Computed properties of ZrTaCoNi3 (Cc)

This crystal was derived from ZrTaCo4 (F-43m) by replacing 75% of the Co by Ni in an ordered pattern, then rearranging the Ni and Co atoms into a pattern of space group Cc.

We optimised the atoms and lattice with plane-wave r2SCAN in VASP, keeping the symmetry. For comparison we relaxed it with PBEsol (VASP) and the machine-learned potential SevenNet-0.

Computing times, on virtual CPUs of a shared Intel Xeon server
Method | k-points | One run
r2SCAN (VASP) | 8×8×8 | not given
r2SCAN (GPAW) | 8×8×8 | 59 min on 8 CPUs
PBEsol (VASP) | 8×8×8 | not given
SevenNet-0 | n/a | under 1 s on 1 CPU
One run is the wall time to compute the 12-atom cell from scratch, at fixed geometry with those k-points, plus any analysis of its bands, orbitals and charges, which differs between methods.

The properties listed below are for a state with no moment on Co or Ni. The density of states is a broadened average over interpolated bands, and can be 20% or more from the value at the Fermi level itself. The k-mesh alone can make changes of about 3% in the density of states, so its trend here is hardly resolved.

Monoclinic, Cc (No. 9), with a = 8.370 Å, b = 4.816 Å, c = 8.288 Å, β = 109.3°
Ni 4a (0.308, 0.239, 0.189), 4a (0.063, 0.506, 0.186), 4a (0.062, 0.748, 0.435)
Co 4a (0.050, 0.004, 0.183)
Zr 4a (0.255, 0.246, 0.500)
Ta 4a (0.388, 0.741, 0.376)

At 0 K, SevenNet-0 finds no imaginary vibration in a supercell of 48 atoms. In r2SCAN another ordering, of space group Cm, lies 6 meV/atom lower.

Method | Formation energy (eV/atom) | Volume per atom (Å³) | Bulk modulus (GPa) | Density of states within 0.4 eV of E_F (states/eV per atom)
r2SCAN | −0.227 | 13.14 | n/a | 1.01
PBEsol | −0.312 | 12.92 | n/a | 1.11
SevenNet-0 | −0.304 | 13.35 | 195 | n/a

It has no band gap in r2SCAN.